Relaxed structures: Mg5Zn3O8

In Mg5Zn3O8, one Mg atom in 15 (site 1 of 5) was replaced by Li, Al or Ca. All runs used one cell of 48 atoms, in which the atoms and the lattice relaxed.

Li substituting for Mg (site 1 of 5) in Mg5Zn3O8 (P3m1), 1 in 15, spin-polarized, relaxed in r2SCAN (VASP):
{"group": "P31m", "cell": {"a": 6.001, "c": 17.022}, "sites": [["Li", "1a", 0, 0, 0.8016], ["Mg", "1a", 0, 0, 0.5637], ["Mg", "2b", "1/3", "2/3", 0.5649], ["Mg", "2b", "1/3", "2/3", 0.8087], ["Mg", "3c", 0, 0.3284, 0.6881], ["Mg", "3c", 0, 0.3337, 0.4398], ["Mg", "3c", 0, 0.3362, 0.1895], ["O", "1a", 0, 0, 0.1891], ["O", "1a", 0, 0, 0.4392], ["O", "1a", 0, 0, 0.682], ["O", "1a", 0, 0, 0.9465], ["O", "2b", "1/3", "2/3", 0.1922], ["O", "2b", "1/3", "2/3", 0.4385], ["O", "2b", "1/3", "2/3", 0.6857], ["O", "2b", "1/3", "2/3", 0.9368], ["O", "3c", 0, 0.331, 0.3143], ["O", "3c", 0, 0.3348, 0.5611], ["O", "3c", 0, 0.3353, 0.0681], ["O", "3c", 0, 0.3376, 0.8095], ["Zn", "1a", 0, 0, 0.0644], ["Zn", "1a", 0, 0, 0.3159], ["Zn", "2b", "1/3", "2/3", 0.0588], ["Zn", "2b", "1/3", "2/3", 0.3154], ["Zn", "3c", 0, 0.3256, 0.9282]]}

Li substituting for Mg (site 1 of 5) in Mg5Zn3O8 (P3m1), 1 in 15, spin-polarized, relaxed in PBEsol (VASP):
{"group": "P31m", "cell": {"a": 6.013, "c": 17.041}, "sites": [["Li", "1a", 0, 0, 0.8037], ["Mg", "1a", 0, 0, 0.5637], ["Mg", "2b", "1/3", "2/3", 0.5649], ["Mg", "2b", "1/3", "2/3", 0.8096], ["Mg", "3c", 0, 0.3282, 0.6887], ["Mg", "3c", 0, 0.3337, 0.4392], ["Mg", "3c", 0, 0.3355, 0.189], ["O", "1a", 0, 0, 0.1892], ["O", "1a", 0, 0, 0.4386], ["O", "1a", 0, 0, 0.6823], ["O", "1a", 0, 0, 0.9459], ["O", "2b", "1/3", "2/3", 0.1918], ["O", "2b", "1/3", "2/3", 0.4378], ["O", "2b", "1/3", "2/3", 0.6859], ["O", "2b", "1/3", "2/3", 0.9375], ["O", "3c", 0, 0.3315, 0.3138], ["O", "3c", 0, 0.3347, 0.5608], ["O", "3c", 0, 0.3355, 0.0676], ["O", "3c", 0, 0.3375, 0.8101], ["Zn", "1a", 0, 0, 0.0638], ["Zn", "1a", 0, 0, 0.3153], ["Zn", "2b", "1/3", "2/3", 0.0591], ["Zn", "2b", "1/3", "2/3", 0.315], ["Zn", "3c", 0, 0.3257, 0.9288]]}

Al substituting for Mg (site 1 of 5) in Mg5Zn3O8 (P3m1), 1 in 15, relaxed in r2SCAN (VASP):
{"group": "P31m", "cell": {"a": 5.976, "c": 17.285}, "sites": [["Al", "1a", 0, 0, 0.8064], ["Mg", "1a", 0, 0, 0.5622], ["Mg", "2b", "1/3", "2/3", 0.5629], ["Mg", "2b", "1/3", "2/3", 0.8085], ["Mg", "3c", 0, 0.3335, 0.4395], ["Mg", "3c", 0, 0.3336, 0.6834], ["Mg", "3c", 0, 0.3345, 0.1923], ["O", "1a", 0, 0, 0.1918], ["O", "1a", 0, 0, 0.443], ["O", "1a", 0, 0, 0.6886], ["O", "1a", 0, 0, 0.9171], ["O", "2b", "1/3", "2/3", 0.1905], ["O", "2b", "1/3", "2/3", 0.4434], ["O", "2b", "1/3", "2/3", 0.6863], ["O", "2b", "1/3", "2/3", 0.9268], ["O", "3c", 0, 0.3076, 0.8022], ["O", "3c", 0, 0.331, 0.0634], ["O", "3c", 0, 0.3322, 0.5643], ["O", "3c", 0, 0.3337, 0.3168], ["Zn", "1a", 0, 0, 0.0701], ["Zn", "1a", 0, 0, 0.3166], ["Zn", "2b", "1/3", "2/3", 0.0652], ["Zn", "2b", "1/3", "2/3", 0.3164], ["Zn", "3c", 0, 0.3305, 0.9396]]}

Al substituting for Mg (site 1 of 5) in Mg5Zn3O8 (P3m1), 1 in 15, relaxed in PBEsol (VASP):
{"group": "P31m", "cell": {"a": 5.987, "c": 17.312}, "sites": [["Al", "1a", 0, 0, 0.807], ["Mg", "1a", 0, 0, 0.5621], ["Mg", "2b", "1/3", "2/3", 0.5628], ["Mg", "2b", "1/3", "2/3", 0.8093], ["Mg", "3c", 0, 0.3336, 0.4389], ["Mg", "3c", 0, 0.3337, 0.6838], ["Mg", "3c", 0, 0.3344, 0.192], ["O", "1a", 0, 0, 0.1912], ["O", "1a", 0, 0, 0.4425], ["O", "1a", 0, 0, 0.6892], ["O", "1a", 0, 0, 0.9181], ["O", "2b", "1/3", "2/3", 0.1899], ["O", "2b", "1/3", "2/3", 0.443], ["O", "2b", "1/3", "2/3", 0.6867], ["O", "2b", "1/3", "2/3", 0.9278], ["O", "3c", 0, 0.3081, 0.803], ["O", "3c", 0, 0.3309, 0.0627], ["O", "3c", 0, 0.3321, 0.5642], ["O", "3c", 0, 0.3337, 0.3163], ["Zn", "1a", 0, 0, 0.0696], ["Zn", "1a", 0, 0, 0.3163], ["Zn", "2b", "1/3", "2/3", 0.0652], ["Zn", "2b", "1/3", "2/3", 0.3161], ["Zn", "3c", 0, 0.331, 0.9399]]}

Ca substituting for Mg (site 1 of 5) in Mg5Zn3O8 (P3m1), 1 in 15, relaxed in r2SCAN (VASP):
{"group": "P31m", "cell": {"a": 6.05, "c": 17.131}, "sites": [["Ca", "1a", 0, 0, 0.8122], ["Mg", "1a", 0, 0, 0.5604], ["Mg", "2b", "1/3", "2/3", 0.5603], ["Mg", "2b", "1/3", "2/3", 0.809], ["Mg", "3c", 0, 0.3334, 0.4375], ["Mg", "3c", 0, 0.3337, 0.1909], ["Mg", "3c", 0, 0.3384, 0.6821], ["O", "1a", 0, 0, 0.1895], ["O", "1a", 0, 0, 0.4392], ["O", "1a", 0, 0, 0.6799], ["O", "1a", 0, 0, 0.9443], ["O", "2b", "1/3", "2/3", 0.1908], ["O", "2b", "1/3", "2/3", 0.4387], ["O", "2b", "1/3", "2/3", 0.6821], ["O", "2b", "1/3", "2/3", 0.9368], ["O", "3c", 0, 0.3326, 0.3143], ["O", "3c", 0, 0.3344, 0.5598], ["O", "3c", 0, 0.3365, 0.0666], ["O", "3c", 0, 0.3626, 0.8076], ["Zn", "1a", 0, 0, 0.0659], ["Zn", "1a", 0, 0, 0.315], ["Zn", "2b", "1/3", "2/3", 0.066], ["Zn", "2b", "1/3", "2/3", 0.315], ["Zn", "3c", 0, 0.3397, 0.9398]]}

Ca substituting for Mg (site 1 of 5) in Mg5Zn3O8 (P3m1), 1 in 15, relaxed in PBEsol (VASP):
{"group": "P31m", "cell": {"a": 6.058, "c": 17.148}, "sites": [["Ca", "1a", 0, 0, 0.8128], ["Mg", "1a", 0, 0, 0.5607], ["Mg", "2b", "1/3", "2/3", 0.5606], ["Mg", "2b", "1/3", "2/3", 0.8098], ["Mg", "3c", 0, "1/3", 0.4372], ["Mg", "3c", 0, 0.3337, 0.1905], ["Mg", "3c", 0, 0.3379, 0.6827], ["O", "1a", 0, 0, 0.1892], ["O", "1a", 0, 0, 0.439], ["O", "1a", 0, 0, 0.6807], ["O", "1a", 0, 0, 0.9442], ["O", "2b", "1/3", "2/3", 0.1905], ["O", "2b", "1/3", "2/3", 0.4386], ["O", "2b", "1/3", "2/3", 0.6828], ["O", "2b", "1/3", "2/3", 0.937], ["O", "3c", 0, 0.3326, 0.314], ["O", "3c", 0, 0.3343, 0.56], ["O", "3c", 0, 0.3365, 0.066], ["O", "3c", 0, 0.3603, 0.8082], ["Zn", "1a", 0, 0, 0.0657], ["Zn", "1a", 0, 0, 0.3148], ["Zn", "2b", "1/3", "2/3", 0.0654], ["Zn", "2b", "1/3", "2/3", 0.3147], ["Zn", "3c", 0, 0.3391, 0.9394]]}
